Relaxed structures: RbNaPb2As2

Films of RbNaPb2As2 with (11-20) faces were cut to different thicknesses. Each has the bulk's composition, and bare surfaces. Indices refer to the conventional cell of the ordered crystal (P3m1). The in-plane lattice was held at the bulk's, and all atoms relaxed.

RbNaPb2As2 (P3m1), relaxed in PBEsol:
{"group": "P3m1", "cell": {"a": 4.258, "c": 11.945}, "sites": [["As", "1a", 0, 0, 0.6358], ["As", "1b", "1/3", "2/3", 0.186], ["Na", "1b", "1/3", "2/3", 0.4945], ["Pb", "1c", "2/3", "1/3", 0.2997], ["Pb", "1c", "2/3", "1/3", 0.7516], ["Rb", "1a", 0, 0, 0.0003]]}

The (11-20) surface of RbNaPb2As2 (P3m1), 4.3 Å film, relaxed in HSE06:
12
Lattice="12.2553 0 0 0 7.3985 0 0 0 15.1334" pbc="T T F"
Na 6.7 1.598 5.492
Rb 11.29 3.915 6.12
As 9.377 1.295 6.476
Pb 8.029 6.241 6.636
As 5.487 3.638 7.083
Pb 3.63 5.509 7.495
Pb 3.63 1.81 7.638
As 5.487 7.337 8.051
Pb 8.029 2.542 8.497
As 9.377 4.994 8.657
Rb 11.29 0.216 9.013
Na 6.7 5.297 9.641

The (11-20) surface of RbNaPb2As2 (P3m1), 4.3 Å film, relaxed in PBEsol:
12
Lattice="11.9458 0 0 0 7.3754 0 0 0 15.1334" pbc="T T F"
Na 6.501 1.58 5.483
Rb 11.093 3.865 6.194
As 9.169 1.265 6.473
Pb 7.793 6.203 6.663
As 5.359 3.683 7.061
Pb 3.474 1.842 7.578
Pb 3.474 5.529 7.556
As 5.359 7.371 8.072
Pb 7.793 2.515 8.47
As 9.169 4.953 8.66
Rb 11.093 0.177 8.939
Na 6.501 5.268 9.651

The (11-20) surface of RbNaPb2As2 (P3m1), 4.3 Å film, relaxed in r2SCAN:
12
Lattice="12.0738 0 0 0 7.4254 0 0 0 15.1334" pbc="T T F"
Na 6.551 1.571 5.565
Rb 11.281 3.914 6.17
As 9.279 1.318 6.483
Pb 7.949 6.279 6.629
As 5.327 3.657 7.096
Pb 3.466 5.537 7.482
Pb 3.466 1.825 7.652
As 5.327 7.369 8.037
Pb 7.949 2.566 8.505
As 9.279 5.031 8.65
Rb 11.281 0.201 8.964
Na 6.551 5.284 9.569

The (11-20) surface of RbNaPb2As2 (P3m1), 6.4 Å film, relaxed in HSE06:
18
Lattice="12.2553 0 0 0 7.3985 0 0 0 17.2669" pbc="T T F"
Rb 11.948 3.64 5.934
Na 6.492 1.788 6.161
As 9.461 1.254 6.324
As 3.966 3.534 6.341
Pb 8.399 6.223 6.812
Pb 3.482 6.089 7.006
Rb 11.878 0.28 8.633
Pb 3.701 2.129 8.633
Pb 8.632 2.545 8.633
Na 6.04 4.4 8.633
As 10.172 4.932 8.633
As 5.617 7.243 8.633
Pb 3.482 6.089 10.261
Pb 8.399 6.223 10.455
As 9.461 1.254 10.943
As 3.966 3.534 10.926
Na 6.492 1.788 11.106
Rb 11.948 3.64 11.333

The (11-20) surface of RbNaPb2As2 (P3m1), 6.4 Å film, relaxed in PBEsol:
18
Lattice="11.9458 0 0 0 7.3754 0 0 0 17.2669" pbc="T T F"
Rb 11.767 3.614 6.016
Na 6.287 1.782 6.14
As 9.242 1.242 6.325
As 3.781 3.539 6.357
Pb 8.152 6.193 6.848
Pb 3.361 6.116 7.039
Rb 11.618 0.257 8.633
Pb 3.579 2.099 8.633
Pb 8.435 2.513 8.633
Na 5.858 4.381 8.633
As 9.955 4.905 8.633
As 5.54 7.25 8.633
Pb 3.361 6.116 10.228
Pb 8.152 6.193 10.419
As 9.242 1.242 10.942
As 3.781 3.539 10.91
Na 6.287 1.782 11.127
Rb 11.767 3.614 11.251

The (11-20) surface of RbNaPb2As2 (P3m1), 6.4 Å film, relaxed in r2SCAN:
18
Lattice="12.0738 0 0 0 7.4254 0 0 0 17.2669" pbc="T T F"
Rb 11.93 3.645 5.947
Na 6.34 1.724 6.209
As 9.334 1.266 6.322
As 3.851 3.561 6.349
Pb 8.336 6.234 6.813
Pb 3.303 6.119 7.007
Rb 11.793 0.315 8.633
Pb 3.565 2.146 8.633
Pb 8.554 2.583 8.633
Na 5.91 4.449 8.633
As 10.123 4.962 8.633
As 5.427 7.277 8.633
Pb 3.303 6.119 10.26
Pb 8.336 6.234 10.454
As 9.334 1.266 10.945
As 3.851 3.561 10.918
Na 6.34 1.724 11.058
Rb 11.93 3.645 11.32

The (11-20) surface of RbNaPb2As2 (P3m1), 8.5 Å film, relaxed in HSE06:
24
Lattice="12.2553 0 0 0 7.3985 0 0 0 19.4003" pbc="T T F"
Rb 12.007 3.672 5.951
Na 6.393 1.763 6.265
As 9.401 1.4 6.357
As 3.839 3.426 6.648
Pb 8.415 6.346 6.755
Pb 3.012 5.933 7.311
Rb 12.053 0.38 8.309
Na 6.126 4.474 8.313
As 5.255 7.237 8.427
As 10.19 5.061 8.522
Pb 8.725 2.636 8.796
Pb 3.611 2.063 8.989
Pb 3.611 5.762 10.411
Pb 8.725 6.335 10.604
As 10.19 1.362 10.878
As 5.255 3.537 10.973
Na 6.126 0.775 11.087
Rb 12.053 4.079 11.091
Pb 3.012 2.234 12.09
Pb 8.415 2.647 12.645
As 3.839 7.125 12.752
As 9.401 5.099 13.044
Na 6.393 5.462 13.136
Rb 12.007 7.372 13.449

The (11-20) surface of RbNaPb2As2 (P3m1), 8.5 Å film, relaxed in PBEsol:
24
Lattice="11.9458 0 0 0 7.3754 0 0 0 19.4003" pbc="T T F"
Rb 11.755 3.653 6.03
Na 6.208 1.791 6.197
As 9.185 1.397 6.371
As 3.664 3.424 6.662
Pb 8.104 6.36 6.803
Pb 2.952 5.973 7.308
Rb 11.735 0.35 8.342
Na 5.986 4.436 8.258
As 5.257 7.22 8.442
As 9.906 5.017 8.515
Pb 8.449 2.578 8.814
Pb 3.577 2.053 9.018
Pb 3.577 5.741 10.382
Pb 8.449 6.266 10.586
As 9.906 1.329 10.885
As 5.257 3.533 10.959
Na 5.986 0.748 11.142
Rb 11.735 4.038 11.058
Pb 2.952 2.285 12.092
Pb 8.104 2.673 12.598
As 3.664 7.112 12.739
As 9.185 5.084 13.029
Na 6.208 5.479 13.203
Rb 11.755 7.341 13.37

The (11-20) surface of RbNaPb2As2 (P3m1), 8.5 Å film, relaxed in r2SCAN:
24
Lattice="12.0738 0 0 0 7.4254 0 0 0 19.4003" pbc="T T F"
Rb 11.866 3.694 5.946
As 9.289 1.395 6.335
Na 6.288 1.752 6.262
As 3.783 3.449 6.644
Pb 8.284 6.369 6.697
Pb 2.947 5.958 7.282
Rb 11.894 0.384 8.33
Na 6.06 4.514 8.316
As 5.179 7.266 8.434
As 10.015 5.077 8.513
Pb 8.577 2.618 8.775
Pb 3.525 2.078 8.988
Pb 3.525 5.791 10.413
Pb 8.577 6.331 10.625
As 10.015 1.365 10.887
As 5.179 3.553 10.967
Na 6.06 0.801 11.084
Rb 11.894 4.096 11.07
Pb 2.947 2.245 12.119
Pb 8.284 2.656 12.704
As 3.783 7.161 12.756
As 9.289 5.107 13.065
Na 6.288 5.464 13.138
Rb 11.866 7.407 13.454

The (11-20) surface of RbNaPb2As2 (P3m1), 10.7 Å film, relaxed in HSE06:
30
Lattice="12.2553 0 0 0 7.3985 0 0 0 21.5338" pbc="T T F"
Rb 12.047 3.581 5.798
As 9.328 1.328 6.29
Na 6.326 1.784 6.265
As 3.771 3.521 6.356
Pb 3.288 6.095 6.748
Pb 8.386 6.278 6.871
Rb 11.987 0.311 8.228
Na 5.902 4.473 8.406
As 10.279 4.971 8.492
As 5.106 7.275 8.536
Pb 3.247 2.085 8.683
Pb 8.684 2.657 8.662
Na 6.494 1.304 10.767
As 9.999 1.305 10.767
As 4.447 3.534 10.767
Rb 0.249 3.795 10.767
Pb 8.86 6.092 10.767
Pb 3.556 6.231 10.767
Pb 3.247 2.085 12.851
Pb 8.684 2.657 12.871
As 10.279 4.971 13.042
As 5.106 7.275 12.998
Na 5.902 4.473 13.128
Rb 11.987 0.311 13.306
Pb 8.386 6.278 14.663
Pb 3.288 6.095 14.786
As 9.328 1.328 15.243
As 3.771 3.521 15.178
Na 6.326 1.784 15.269
Rb 12.047 3.581 15.736

The (11-20) surface of RbNaPb2As2 (P3m1), 10.7 Å film, relaxed in PBEsol:
30
Lattice="11.9458 0 0 0 7.3754 0 0 0 21.5338" pbc="T T F"
Rb 11.69 3.614 5.886
Na 6.185 1.864 6.167
As 9.113 1.332 6.318
As 3.633 3.512 6.37
Pb 8.026 6.294 6.917
Pb 3.153 6.045 7.032
Rb 11.683 0.283 8.232
Na 5.787 4.369 8.482
As 9.954 4.975 8.506
As 5.246 7.214 8.511
Pb 3.23 1.979 8.633
Pb 8.447 2.617 8.683
As 9.809 1.289 10.767
Na 6.339 1.397 10.767
As 4.169 3.523 10.767
Rb 0.235 3.829 10.767
Pb 8.556 6.098 10.767
Pb 3.592 6.296 10.767
Pb 3.23 1.979 12.901
Pb 8.447 2.617 12.851
As 9.954 4.975 13.028
As 5.246 7.214 13.022
Na 5.787 4.369 13.051
Rb 11.683 0.283 13.302
Pb 3.153 6.045 14.502
Pb 8.026 6.294 14.617
As 9.113 1.332 15.216
As 3.633 3.512 15.164
Na 6.185 1.864 15.367
Rb 11.69 3.614 15.648

The (11-20) surface of RbNaPb2As2 (P3m1), 10.7 Å film, relaxed in r2SCAN:
30
Lattice="12.0738 0 0 0 7.4254 0 0 0 21.5338" pbc="T T F"
Rb 11.9 3.597 5.796
As 9.203 1.323 6.281
Na 6.196 1.749 6.279
As 3.694 3.547 6.369
Pb 3.213 6.135 6.704
Pb 8.259 6.296 6.841
Rb 11.853 0.308 8.231
Na 5.821 4.522 8.377
As 10.138 4.988 8.49
As 5.001 7.307 8.537
Pb 8.547 2.658 8.649
Pb 3.185 2.125 8.706
Na 6.422 1.272 10.767
As 9.852 1.298 10.767
As 4.448 3.564 10.767
Rb 0.271 3.798 10.767
Pb 8.714 6.1 10.767
Pb 3.467 6.237 10.767
Pb 3.185 2.125 12.828
Pb 8.547 2.658 12.884
As 10.138 4.988 13.044
As 5.001 7.307 12.997
Na 5.821 4.522 13.157
Rb 11.853 0.308 13.303
Pb 8.259 6.296 14.693
Pb 3.213 6.135 14.83
As 3.694 3.547 15.165
As 9.203 1.323 15.252
Na 6.196 1.749 15.254
Rb 11.9 3.597 15.738
